Relaxed structures: BaHgF4

Hydrostatic pressure was applied to BaHgF4. The atoms and the lattice relaxed at each pressure.

BaHgF4 (R-3m), at 2 GPa, relaxed in PBEsol (VASP):
{"group": "R-3m", "cell": {"a": 4.151, "c": 19.865}, "sites": [["Ba", "3b", 0, 0, 0.5], ["F", "6c", 0, 0, 0.1175], ["F", "6c", 0, 0, 0.3669], ["Hg", "3a", 0, 0, 0]]}

BaHgF4 (R-3m), at 4 GPa, relaxed in PBEsol (VASP):
{"group": "R-3m", "cell": {"a": 4.117, "c": 19.746}, "sites": [["Ba", "3b", 0, 0, 0.5], ["F", "6c", 0, 0, 0.1175], ["F", "6c", 0, 0, 0.3668], ["Hg", "3a", 0, 0, 0]]}

BaHgF4 (R-3m), at 8 GPa, relaxed in PBEsol (VASP):
{"group": "R-3m", "cell": {"a": 4.061, "c": 19.546}, "sites": [["Ba", "3b", 0, 0, 0.5], ["F", "6c", 0, 0, 0.1175], ["F", "6c", 0, 0, 0.3668], ["Hg", "3a", 0, 0, 0]]}
